Monoclinic PbWO5 from first principles

This crystal was built from SnWO5 (Cm; itself made from Nb2O5 by substitution) by replacing Sn by Pb.

How was it computed?
The geometry is from r2SCAN (VASP, 520 eV cutoff) under symmetry constraints. Single-point runs followed with the hybrid HSE06 (VASP). Values from PBEsol (Quantum ESPRESSO) follow a separate relaxation.

Computing times, on virtual CPUs of a shared Intel Xeon server
Method | k-points | One run
r2SCAN (VASP) | 10×10×9 | not given
r2SCAN (GPAW) | 10×10×9 | 19 min on 8 CPUs
PBEsol (Quantum ESPRESSO) | 10×10×9 | not given
r2SCAN+rVV10 (VASP) | 10×10×9 | not given
HLE17 (VASP) | 10×10×9 | not given
DD-r2SCANH (VASP) | 5×5×5 | not given
HSE06 (VASP) | 10×10×8 | not given
One run is the wall time to compute the 7-atom cell from scratch, at fixed geometry with those k-points, plus any analysis of its bands, orbitals and charges, which differs between methods. HSE06 (VASP) takes its exact exchange from every second k-point along each axis. One run of DD-r2SCANH (VASP) leaves out the run for its permittivity.

A machine-learned potential finds that this structure, once disturbed, distorts and gains at least 31 meV per atom. Spin-orbit coupling is left out of the properties listed below, though the crystal holds Pb and W.

Where are the atoms?
The crystal is monoclinic (Cm). Its primitive cell in POSCAR format:
PbWO5
1.0
7.1781 -1.895 0.0886
7.1781 1.895 0.0886
-0.0114 0 3.9027
O Pb W
5 1 1
Direct
0.8962 0.8962 0.5142
0.1474 0.1474 0.4974
0.0168 0.0168 0.0051
0.6608 0.6608 0.0026
0.2851 0.2851 0.0102
0.8548 0.8548 0.0166
0.1387 0.1387 0.9539

What does the calculation predict?
Property | r2SCAN | HSE06 | PBEsol
Band gap (eV) | 0.92 | 1.80 | 0.61
Formation energy (eV/atom) | −1.608 | n/a | −1.494
Volume per atom (Å³) | 15.17 | n/a | 15.09
Harmonic-mean electron mass (m_e) | 0.460 | n/a | n/a

In r2SCAN the gap is indirect; the valence edge is mainly O p; the conduction edge is mainly O p and Pb s. In GPAW, r2SCAN gives a band gap of 1.06 eV. Local-orbital AM05 in the program SIESTA disagrees on the harmonic-mean electron mass, giving 0.585 m_e.

What is known of its stability?
At 0 K, the machine-learned potential PET-OMat-S finds it unstable against strain.